Relaxed structures: Al2NP

Biaxial strain was applied to Al2NP in the (010) plane. Positive strain is tensile. Indices refer to the conventional cell of the ordered crystal (Pmc21). The atoms and the rest of the lattice relaxed, so that the only stress is the imposed one.

Al2NP (Pmc21), -1% biaxial strain in the (010) plane, relaxed in r2SCAN (VASP):
{"group": "Pmc2_1", "cell": {"a": 3.432, "b": 6.085, "c": 5.561}, "sites": [["Al", "2a", 0, 0.3719, 0.4616], ["Al", "2b", 0.5, 0.2106, 0.0387], ["N", "2a", 0, 0.3508, 0.1199], ["P", "2b", 0.5, 0.1693, 0.6198]]}

Al2NP (Pmc21), -1% biaxial strain in the (010) plane, relaxed in PBEsol (VASP):
{"group": "Pmc2_1", "cell": {"a": 3.439, "b": 6.089, "c": 5.559}, "sites": [["Al", "2a", 0, 0.3726, 0.461], ["Al", "2b", 0.5, 0.2114, 0.0402], ["N", "2a", 0, 0.3502, 0.1193], ["P", "2b", 0.5, 0.169, 0.6195]]}

Al2NP (Pmc21), -2% biaxial strain in the (010) plane, relaxed in r2SCAN (VASP):
{"group": "Pmc2_1", "cell": {"a": 3.398, "b": 6.132, "c": 5.505}, "sites": [["Al", "2a", 0, 0.3714, 0.4631], ["Al", "2b", 0.5, 0.2114, 0.0391], ["N", "2a", 0, 0.3528, 0.1193], ["P", "2b", 0.5, 0.1661, 0.6185]]}

Al2NP (Pmc21), -2% biaxial strain in the (010) plane, relaxed in PBEsol (VASP):
{"group": "Pmc2_1", "cell": {"a": 3.404, "b": 6.141, "c": 5.502}, "sites": [["Al", "2a", 0, 0.3717, 0.4628], ["Al", "2b", 0.5, 0.2124, 0.0404], ["N", "2a", 0, 0.3526, 0.1186], ["P", "2b", 0.5, 0.1653, 0.6181]]}

Al2NP (Pmc21), -3% biaxial strain in the (010) plane, relaxed in r2SCAN (VASP):
{"group": "Pmc2_1", "cell": {"a": 3.363, "b": 6.181, "c": 5.449}, "sites": [["Al", "2a", 0, 0.3708, 0.4648], ["Al", "2b", 0.5, 0.2122, 0.0396], ["N", "2a", 0, 0.3549, 0.1185], ["P", "2b", 0.5, 0.163, 0.6171]]}

Al2NP (Pmc21), -3% biaxial strain in the (010) plane, relaxed in PBEsol (VASP):
{"group": "Pmc2_1", "cell": {"a": 3.37, "b": 6.196, "c": 5.446}, "sites": [["Al", "2a", 0, 0.3709, 0.4649], ["Al", "2b", 0.5, 0.2135, 0.0406], ["N", "2a", 0, 0.3551, 0.118], ["P", "2b", 0.5, 0.1616, 0.6165]]}

Al2NP (Pmc21), -3% biaxial strain in the (010) plane, other dimensions held, relaxed in r2SCAN (VASP):
{"group": "Pmc2_1", "cell": {"a": 3.363, "b": 6.04, "c": 5.449}, "sites": [["Al", "2a", 0, 0.3714, 0.4623], ["Al", "2b", 0.5, 0.2113, 0.0401], ["N", "2a", 0, 0.3519, 0.1186], ["P", "2b", 0.5, 0.166, 0.6191]]}

Al2NP (Pmc21), -3% biaxial strain in the (010) plane, other dimensions held, relaxed in PBEsol (VASP):
{"group": "Pmc2_1", "cell": {"a": 3.37, "b": 6.039, "c": 5.446}, "sites": [["Al", "2a", 0, 0.3718, 0.4618], ["Al", "2b", 0.5, 0.2122, 0.0414], ["N", "2a", 0, 0.3513, 0.1179], ["P", "2b", 0.5, 0.1654, 0.6189]]}
